Relaxed structures: Al4AsSb3

One point defect at a time was put into Al4AsSb3: As vacancy; Al-on-As antisite; Sb vacancy (site 2 of 3). The perfect cell has 72 atoms. Its lattice was held, and the atoms relaxed.

A neutral As vacancy in Al4AsSb3 (P3m1), 72-atom cell, relaxed in r2SCAN:
{"group": "R3m", "cell": {"a": 12.806, "c": 42.233}, "sites": [["Al", "3a", 0, 0, 0.0826], ["Al", "3a", 0, 0, 0.2737], ["Al", "3a", 0, 0, 0.4141], ["Al", "3a", 0, 0, 0.5872], ["Al", "3a", 0, 0, 0.7487], ["Al", "3a", 0, 0, 0.9198], ["Al", "9b", 0.1043, 0.5521, 0.9928], ["Al", "9b", 0.1093, 0.2186, 0.1705], ["Al", "9b", 0.1103, 0.2207, 0.9963], ["Al", "9b", 0.1108, 0.2215, 0.5006], ["Al", "9b", 0.1109, 0.2217, 0.6633], ["Al", "9b", 0.111, 0.5555, 0.5007], ["Al", "18c", 0.0005, 0.3336, 0.2533], ["Al", "18c", 0.0019, 0.3346, 0.082], ["As", "3a", 0, 0, 0.6459], ["As", "3a", 0, 0, 0.9786], ["As", "18c", 0.004, 0.3349, 0.6453], ["Sb", "3a", 0, 0, 0.1459], ["Sb", "3a", 0, 0, 0.4775], ["Sb", "3a", 0, 0, 0.8118], ["Sb", "9b", 0.1046, 0.2091, 0.2353], ["Sb", "9b", 0.1105, 0.5552, 0.3934], ["Sb", "9b", 0.1105, 0.2211, 0.5639], ["Sb", "9b", 0.1106, 0.2213, 0.3907], ["Sb", "9b", 0.1107, 0.2214, 0.0596], ["Sb", "9b", 0.1108, 0.5554, 0.564], ["Sb", "18c", 0.001, 0.336, 0.8125]]}

A neutral As vacancy in Al4AsSb3 (P3m1), 72-atom cell, relaxed in PBEsol:
{"group": "R3m", "cell": {"a": 12.774, "c": 42.072}, "sites": [["Al", "3a", 0, 0, 0.0803], ["Al", "3a", 0, 0, 0.2518], ["Al", "3a", 0, 0, 0.4126], ["Al", "3a", 0, 0, 0.5862], ["Al", "3a", 0, 0, 0.7143], ["Al", "3a", 0, 0, 0.9175], ["Al", "9b", 0.2178, 0.1089, 0.8284], ["Al", "9b", 0.2185, 0.1093, 0.6761], ["Al", "9b", 0.2211, 0.1105, 0.0043], ["Al", "9b", 0.2215, 0.1108, 0.4994], ["Al", "9b", 0.2221, 0.4442, 0.8329], ["Al", "9b", 0.2221, 0.4442, 0.0037], ["Al", "18c", 0.0003, 0.3305, 0.585], ["Al", "18c", 0.0016, 0.3345, 0.4132], ["As", "3a", 0, 0, 0.0214], ["As", "3a", 0, 0, 0.3538], ["As", "18c", 0.0013, 0.3366, 0.6879], ["Sb", "3a", 0, 0, 0.1886], ["Sb", "3a", 0, 0, 0.5228], ["Sb", "3a", 0, 0, 0.8541], ["Sb", "9b", 0.2009, 0.1005, 0.7634], ["Sb", "9b", 0.2206, 0.1103, 0.6106], ["Sb", "9b", 0.2209, 0.1105, 0.4362], ["Sb", "9b", 0.2213, 0.1106, 0.9407], ["Sb", "9b", 0.2216, 0.4431, 0.9401], ["Sb", "9b", 0.222, 0.4439, 0.7696], ["Sb", "18c", 0.0039, 0.3347, 0.521]]}

A neutral Al-on-As antisite in Al4AsSb3 (P3m1), 72-atom cell, spin-polarized, relaxed in r2SCAN:
{"group": "R3m", "cell": {"a": 12.806, "c": 42.233}, "sites": [["Al", "3a", 0, 0, 0.0825], ["Al", "3a", 0, 0, 0.2519], ["Al", "3a", 0, 0, 0.3151], ["Al", "3a", 0, 0, 0.4147], ["Al", "3a", 0, 0, 0.5876], ["Al", "3a", 0, 0, 0.749], ["Al", "3a", 0, 0, 0.9209], ["Al", "9b", 0.104, 0.552, 0.9953], ["Al", "9b", 0.1104, 0.5552, 0.8347], ["Al", "9b", 0.1107, 0.5553, 0.3297], ["Al", "9b", 0.1108, 0.2216, 0.5011], ["Al", "9b", 0.111, 0.222, 0.9965], ["Al", "9b", 0.111, 0.222, 0.8349], ["Al", "18c", 0.0003, 0.3335, 0.4157], ["Al", "18c", 0.0014, 0.3337, 0.5877], ["As", "3a", 0, 0, 0.6461], ["As", "3a", 0, 0, 0.9796], ["As", "18c", 0.0034, 0.3334, 0.6461], ["Sb", "3a", 0, 0, 0.1459], ["Sb", "3a", 0, 0, 0.4782], ["Sb", "3a", 0, 0, 0.8123], ["Sb", "9b", 0.1085, 0.5543, 0.898], ["Sb", "9b", 0.1093, 0.5547, 0.0594], ["Sb", "9b", 0.1108, 0.2217, 0.5643], ["Sb", "9b", 0.111, 0.222, 0.7265], ["Sb", "9b", 0.111, 0.5555, 0.7267], ["Sb", "9b", 0.1111, 0.2221, 0.8981], ["Sb", "18c", 0.0001, 0.3332, 0.8123]]}

A neutral Al-on-As antisite in Al4AsSb3 (P3m1), 72-atom cell, spin-polarized, relaxed in PBEsol:
{"group": "R3m", "cell": {"a": 12.774, "c": 42.072}, "sites": [["Al", "3a", 0, 0, 0.0791], ["Al", "3a", 0, 0, 0.2511], ["Al", "3a", 0, 0, 0.4124], ["Al", "3a", 0, 0, 0.5857], ["Al", "3a", 0, 0, 0.6841], ["Al", "3a", 0, 0, 0.7465], ["Al", "3a", 0, 0, 0.9176], ["Al", "9b", 0.2189, 0.4377, 0.3385], ["Al", "9b", 0.2212, 0.1106, 0.4989], ["Al", "9b", 0.2219, 0.111, 0.1651], ["Al", "9b", 0.222, 0.4439, 0.4985], ["Al", "9b", 0.222, 0.444, 0.0038], ["Al", "9b", 0.2221, 0.111, 0.0036], ["Al", "18c", 0.0001, 0.3337, 0.9177], ["Al", "18c", 0.0001, 0.3344, 0.7456], ["As", "3a", 0, 0, 0.0203], ["As", "3a", 0, 0, 0.3537], ["As", "18c", 0.0033, 0.3333, 0.0203], ["Sb", "3a", 0, 0, 0.1877], ["Sb", "3a", 0, 0, 0.5222], ["Sb", "3a", 0, 0, 0.8541], ["Sb", "9b", 0.2213, 0.4425, 0.2742], ["Sb", "9b", 0.2215, 0.4431, 0.4351], ["Sb", "9b", 0.2216, 0.1108, 0.4357], ["Sb", "9b", 0.222, 0.111, 0.2736], ["Sb", "9b", 0.2222, 0.4443, 0.6067], ["Sb", "9b", 0.2222, 0.4444, 0.7686], ["Sb", "18c", 0.0002, 0.3334, 0.8543]]}

A neutral Sb vacancy (site 2 of 3) in Al4AsSb3 (P3m1), 72-atom cell, spin-polarized, relaxed in r2SCAN:
{"group": "R3m", "cell": {"a": 12.806, "c": 42.233}, "sites": [["Al", "3a", 0, 0, 0.1078], ["Al", "3a", 0, 0, 0.2796], ["Al", "3a", 0, 0, 0.4416], ["Al", "3a", 0, 0, 0.6119], ["Al", "3a", 0, 0, 0.7604], ["Al", "3a", 0, 0, 0.948], ["Al", "9b", 0.1751, 0.0876, 0.8591], ["Al", "9b", 0.221, 0.442, 0.3644], ["Al", "9b", 0.2216, 0.4432, 0.1933], ["Al", "9b", 0.2217, 0.4434, 0.8595], ["Al", "9b", 0.2217, 0.4434, 0.6989], ["Al", "9b", 0.2219, 0.4438, 0.0323], ["Al", "18c", 0.0003, 0.3316, 0.945], ["Al", "18c", 0.0029, 0.3355, 0.7758], ["As", "9b", 0.221, 0.442, 0.4238], ["As", "9b", 0.2217, 0.4433, 0.0912], ["As", "9b", 0.222, 0.111, 0.0908], ["Sb", "3a", 0, 0, 0.0107], ["Sb", "3a", 0, 0, 0.171], ["Sb", "3a", 0, 0, 0.3431], ["Sb", "3a", 0, 0, 0.5048], ["Sb", "3a", 0, 0, 0.676], ["Sb", "9b", 0.2175, 0.1088, 0.9226], ["Sb", "9b", 0.221, 0.1105, 0.2565], ["Sb", "9b", 0.2219, 0.4438, 0.2568], ["Sb", "18c", 0.0005, 0.3326, 0.0087], ["Sb", "18c", 0.012, 0.3421, 0.5057]]}

A neutral Sb vacancy (site 2 of 3) in Al4AsSb3 (P3m1), 72-atom cell, spin-polarized, relaxed in PBEsol:
{"group": "R3m", "cell": {"a": 12.774, "c": 42.072}, "sites": [["Al", "3a", 0, 0, 0.0541], ["Al", "3a", 0, 0, 0.2254], ["Al", "3a", 0, 0, 0.3867], ["Al", "3a", 0, 0, 0.5594], ["Al", "3a", 0, 0, 0.7181], ["Al", "3a", 0, 0, 0.9108], ["Al", "9b", 0.0859, 0.1718, 0.8076], ["Al", "9b", 0.1065, 0.5532, 0.6354], ["Al", "9b", 0.1094, 0.5547, 0.3009], ["Al", "9b", 0.11, 0.555, 0.1407], ["Al", "9b", 0.1101, 0.555, 0.9675], ["Al", "9b", 0.1102, 0.5551, 0.8065], ["Al", "18c", 0.0006, 0.3315, 0.5577], ["Al", "18c", 0.0026, 0.3352, 0.3885], ["As", "9b", 0.1072, 0.5536, 0.5761], ["As", "9b", 0.1098, 0.5549, 0.9084], ["As", "9b", 0.1109, 0.5555, 0.2422], ["Sb", "3a", 0, 0, 0.162], ["Sb", "3a", 0, 0, 0.3232], ["Sb", "3a", 0, 0, 0.4961], ["Sb", "3a", 0, 0, 0.6553], ["Sb", "3a", 0, 0, 0.9895], ["Sb", "9b", 0.1084, 0.2168, 0.7443], ["Sb", "9b", 0.1101, 0.2203, 0.4104], ["Sb", "9b", 0.1108, 0.5554, 0.743], ["Sb", "18c", 0.0019, 0.3344, 0.3248], ["Sb", "18c", 0.0041, 0.3237, 0.8275]]}
